Crystal record: Ti4S5Se3 (Pm)

This crystal was derived from Pt4S5Se3 (Pm; itself made from PtS2 by substitution) by replacing Pt by Zr, then replacing Zr by Ti.

How was it computed?
The geometry is from rVV10 (420 eV cutoff) under symmetry constraints. Values from r2SCAN+rVV10 follow a separate relaxation.

Computing times, on virtual CPUs of a shared AMD EPYC server
Method | k-points | One run
rVV10 | 5×8×3 | 80 s on 1 CPU
r2SCAN+rVV10 | 5×8×3 | 70 s on 1 CPU
One run is the wall time to compute the 12-atom cell from scratch, at fixed geometry with those k-points, plus any analysis of its bands, orbitals and charges, which differs between methods.

The formation energy's elemental references include the S8 molecule. The density of states is a broadened average over interpolated bands, and can be 20% or more from the value at the Fermi level itself. The geometry comes from the rVV10 functional, which tends to make lattice constants too large, by up to about 3%.

Where are the atoms?
The crystal is monoclinic, Pm (No. 6), with a = 6.037 Å, b = 3.487 Å, c = 11.832 Å, β = 90.6°. Its sites are S 1b (0.169, 1/2, 0.8753), 1b (0.158, 1/2, 0.3828), 1a (0.332, 0, 0.6223), 1a (0.670, 0, 0.8784), 1a (0.340, 0, 0.1146); Se 1b (0.830, 1/2, 0.6358), 1b (0.842, 1/2, 0.1298), 1a (0.660, 0, 0.3692); Ti 1a (0.009, 0, 0.9918), 1a (0.003, 0, 0.4998), 1b (0.501, 1/2, 0.9951), 1b (0.487, 1/2, 0.5052).

What is known of its stability?
At 0 K, rVV10 finds it unstable, with imaginary vibration at the zone centre (down to 76i cm⁻¹).

What does the calculation predict?
Formation energy (eV/atom): rVV10 gives −1.309, r2SCAN+rVV10 gives −1.489
Volume per atom (Å³): rVV10 gives 20.76, r2SCAN+rVV10 gives 20.41
Density of states within 0.4 eV of E_F (states/eV per atom): rVV10 gives 0.32, r2SCAN+rVV10 gives 0.23
Highest phonon at Γ (cm⁻¹): rVV10 gives 354, r2SCAN+rVV10 gives 381

It has no band gap in rVV10, and the states at the Fermi level are mainly Ti d. The tight-binding model GFN1-xTB has no result, as it relaxes the crystal to another structure.